Crystal record: Nb2CrZn (P4/mmm)

This crystal was modelled from Nb2MoZn (P4/mmm) by replacing Mo by Cr.

r2SCAN: meta-GGA DFT (our DFT code), gave the structure
HSE06: hybrid DFT (our DFT code), relaxed for itself
PBEsol: plane-wave DFT (our DFT code), relaxed for itself

Computing times, on virtual CPUs of a shared AMD EPYC server
Method | k-points | One run
r2SCAN (our DFT code) | 12×12×7 | 37 s on 1 CPU
PBEsol (our DFT code) | 12×12×7 | 22 s on 1 CPU
r2SCAN+rVV10 (our DFT code) | 12×12×7 | 26 s on 1 CPU
HSE06 (our DFT code) | 10×10×6 | 34 s on 4 CPUs
RPA@r2SCAN (VASP) | n/a | not given
One run is the wall time to compute the 4-atom cell from scratch, at fixed geometry with those k-points, plus any analysis of its bands, orbitals and charges, which differs between methods. The RPA's time for a cell covers about twenty starts of its program, on the primitive cell and several k-meshes, which count as one run.

The properties listed below are for a state with no moment on Cr. HSE06 tends to make a metal's bands too wide and its moments too large, so a GGA is often nearer to measurement. The density of states is a broadened average over interpolated bands, and can be 20% or more from the value at the Fermi level itself.

The crystal is tetragonal (P4/mmm). Its primitive cell in extended XYZ format, in Å:
4
Lattice="2.229 0 2.229 2.229 0 -2.229 0 6.1963 0" pbc="T T T"
Zn 2.229 3.098 0
Nb 0 1.459 0
Nb 0 4.737 0
Cr 2.229 0 0

Property | r2SCAN | HSE06 | PBEsol
Formation energy (eV/atom) | 0.059 | 0.198 | 0.033
Volume per atom (Å³) | 15.39 | 15.37 | 15.04
Bulk modulus (GPa) | n/a | 179 | 184
Density of states at E_F (states/eV per atom) | 0.44 | 0.30 | 0.51
Shear modulus (GPa) | n/a | 65 | n/a
Debye temperature from elasticity (K) | n/a | 378 | n/a

It has no band gap in r2SCAN, and the states at the Fermi level are mainly Nb d and Cr d. It has none in HSE06 either. The machine-learned potential PET-OMat-S disagrees on the shear modulus, giving 34 GPa.

At 0 K, r2SCAN finds no imaginary vibration at the zone centre. In r2SCAN it is unstable against its elements. The RPA's numerical error is about 5 meV per atom in a crystal with a clear gap and 15 in one without, or at times three times that, so it doesn't resolve smaller differences. Its formation energies count from magnetic elements whose own energies can be 0.1 to 0.2 eV per atom off. In RPA@r2SCAN (VASP), at the r2SCAN geometry, this crystal's formation energy from the elements is 0.017 eV/atom.